Relaxed structures: Sn2ZnO3

One point defect at a time was put into a sheet of Sn2ZnO3: O vacancy (next to 1 Sn and 3 Zn); Sn-on-Zn antisite. The perfect cell has 36 atoms. Its lattice was held, and the atoms relaxed.

A sheet of Sn2ZnO3, relaxed in PBE:
36
Lattice="11.616 0 0 0 11.4815 0 0 0 15.4705" pbc="T T F"
Sn 2.904 0.986 6.227
Sn 6.776 0.986 6.227
Sn 10.648 0.986 6.227
Sn 2.904 4.812 6.682
Sn 6.776 4.812 6.682
Sn 10.648 4.812 6.682
O 2.904 10.363 7.074
O 6.776 10.363 7.074
O 10.648 10.363 7.074
O 0.968 0.902 7.391
O 4.84 0.902 7.391
O 8.712 0.902 7.391
O 2.904 2.78 7.631
O 6.776 2.78 7.631
O 10.648 2.78 7.631
Zn 2.904 8.489 7.704
Zn 6.776 8.489 7.704
Zn 10.648 8.489 7.704
O 0.968 4.688 7.839
O 4.84 4.688 7.839
O 8.712 4.688 7.839
Zn 0.968 10.46 7.767
Zn 4.84 10.46 7.767
Zn 8.712 10.46 7.767
O 2.904 6.566 8.079
O 6.776 6.566 8.079
O 10.648 6.566 8.079
O 0.968 8.587 8.396
O 4.84 8.587 8.396
O 8.712 8.587 8.396
Sn 0.968 2.656 8.789
Sn 4.84 2.656 8.789
Sn 8.712 2.656 8.789
Sn 0.968 6.481 9.243
Sn 4.84 6.481 9.243
Sn 8.712 6.481 9.243

A neutral O vacancy (next to 1 Sn and 3 Zn) in a sheet of Sn2ZnO3, 36-atom cell, relaxed in PBE:
35
Lattice="11.616 0 0 0 11.4815 0 0 0 15.4705" pbc="T T F"
Sn 6.583 1.224 5.921
Sn 10.841 1.224 5.921
Sn 2.904 1.091 6.107
O 8.712 1.313 6.604
Sn 2.904 5.067 6.735
O 6.809 10.76 6.665
O 10.615 10.76 6.665
Sn 6.736 4.828 7.024
Sn 10.688 4.828 7.024
Zn 8.712 10.626 7.05
Zn 2.904 8.77 7.278
O 1.277 0.689 7.418
O 4.531 0.689 7.418
O 2.904 2.887 7.381
Zn 0.767 10.252 7.412
Zn 5.041 10.252 7.412
O 6.52 2.676 7.672
O 10.904 2.676 7.672
O 1.063 4.889 8.014
O 4.745 4.889 8.014
O 2.904 6.927 8.055
O 8.712 4.238 8.159
Zn 7.121 8.283 8.347
Zn 10.303 8.283 8.347
O 0.548 8.518 8.33
O 5.26 8.518 8.33
O 8.712 9.19 8.392
Sn 8.712 2.152 8.566
O 7.064 6.322 8.716
O 10.36 6.322 8.716
Sn 1.144 2.477 8.758
Sn 4.664 2.477 8.758
Sn 1.119 6.654 9.36
Sn 4.689 6.654 9.36
Sn 8.712 5.559 9.839

A neutral Sn-on-Zn antisite in a sheet of Sn2ZnO3, 36-atom cell, relaxed in PBE:
36
Lattice="11.616 0 0 0 11.4815 0 0 0 15.4705" pbc="T T F"
Sn 6.776 0.91 6.232
Sn 2.866 0.916 6.267
Sn 10.686 0.916 6.267
Sn 2.991 4.816 6.528
Sn 10.561 4.816 6.528
Sn 6.776 4.779 6.586
O 6.776 10.39 7.208
O 4.819 0.862 7.398
O 8.733 0.862 7.398
O 0.968 1.031 7.392
O 2.949 2.823 7.53
O 10.603 2.823 7.53
O 0.968 4.717 7.528
O 2.752 10.444 7.453
O 10.8 10.444 7.453
O 6.776 2.721 7.566
Zn 6.776 8.499 7.615
Zn 2.868 8.472 7.676
Zn 10.684 8.472 7.676
O 4.907 4.674 7.767
O 8.645 4.674 7.767
Zn 4.815 10.479 7.933
Zn 8.737 10.479 7.933
O 2.953 6.514 7.972
O 10.599 6.514 7.972
O 6.776 6.599 7.95
O 4.805 8.577 8.332
O 8.747 8.577 8.332
O 0.968 8.415 8.358
Sn 4.847 2.665 8.734
Sn 8.706 2.665 8.734
Sn 0.968 2.814 8.667
Sn 0.968 10.678 8.769
Sn 0.968 6.35 9.109
Sn 4.859 6.462 9.153
Sn 8.693 6.462 9.153
